Sr5Ni2BiO10 (I4/mmm)

The starting structure is Materials Project mp-1189753.

Method
VASP relaxed the atoms and the lattice in PBE+U, with PBE PAW potentials (O, Ni_pv, Sr_sv, Bi), a 520 eV cutoff, Gaussian smearing of 0.05 eV, U = 6.2 eV on Ni d and 4×4×4 k-points along the computed cell's own vectors. r2SCAN was run once at that geometry, with no U, from the same starting spins. The spins are collinear and spin–orbit coupling is left out, so no moment has an orbital part. An atom's moment is the part within a sphere round it, so the atoms' moments needn't add up to the cell's. In a test, such moments on V to Ni lay typically 0.2 to 0.4 μB from measured ordered moments. In a test, a search of spin orders like the one below ended with antiparallel spins for three in four known antiferromagnets, and with parallel ones for seven in eight ferromagnets.

Computing times, on virtual CPUs of a shared Intel Xeon server
Method | k-points | Work | Runs | Total CPU time
PBE+U (VASP) | 4×4×4 | 1 cell of 18 atoms, relaxed | 10 | 3.8 h
r2SCAN (VASP) | 4×4×4 | 1 cell of 18 atoms, fixed geometry | 1 | 35 min
A total includes any relaxation, mostly from another method's geometry, and further runs for band edges, spin states, other properties or references, whose cells and meshes can differ.

A machine-learned potential finds that the relaxed structure, once disturbed, distorts and gains about 37 meV per atom or more. In a metal, r2SCAN tends to overstate moments. The PBE+U formation energy is against the pure elements, each relaxed by the same method but with no U on Ni. It includes the fitted corrections of Wang et al. (2021) that the Materials Project uses: −0.687 eV for each O and −2.541 eV for each Ni. In a test on known compounds, such values lay typically 0.05 eV per atom from measured enthalpies, and over 0.18 in one case of ten. It doesn't show whether the crystal is stable against other compounds.

Results
Property | Method and value
Net spin moment of the 18-atom cell | PBE+U gives 1.25 μB, r2SCAN gives 1.05 μB
Formation energy | PBE+U gives −2.270 eV/atom
Volume | PBE+U gives 14.44 Å³ per atom

In PBE+U the state given has parallel spins, and no gap or one of under 0.1 eV. Its spins started with sizes of 3 μB on Ni. The crystal was first relaxed from a start with parallel spins, and one other pattern of signs was then tried at that geometry. The first state is the one given. The other had antiparallel spins that cancel, and lay 638 meV per atom of Ni above it. An order that wasn't tried may lie lower. The relaxation kept the symmetry of the atoms and their starting spins. Any distortions of under 0.02 Å were then averaged out.

Structure
The crystal is tetragonal (I4/mmm). Its 18-atom cell in POSCAR format:
Sr5Ni2BiO10
1.0
0 -5.3452 0
-5.3452 0 0
2.6726 -2.6726 -9.0988
O Ni Sr Bi
10 2 5 1
Direct
0.5 0 0.5
0 0.5 0.5
0.5 0.5 0.5
0 0 0.5
0.8678 0.1322 0.2643
0.1322 0.8678 0.7357
0.3795 0.6205 0.2411
0.6205 0.3795 0.7589
0 0.5 0
0.5 0 0
0.2432 0.7568 0.5135
0.7568 0.2432 0.4865
0 0 0
0.3495 0.1505 0.301
0.8495 0.6505 0.301
0.6505 0.8495 0.699
0.1505 0.3495 0.699
0.5 0.5 0

Spin moments in μB, in the same order of atoms:
PBE+U: −0.16 −0.16 −0.16 −0.16 −0.11 −0.11 −0.17 −0.17 −0.04 −0.04 1.37 1.37 0.00 0.00 0.00 0.00 0.00 −0.04
r2SCAN: −0.08 −0.08 −0.08 −0.08 0.02 0.02 −0.16 −0.16 −0.03 −0.03 0.88 0.88 0.01 0.00 0.00 0.00 0.00 −0.02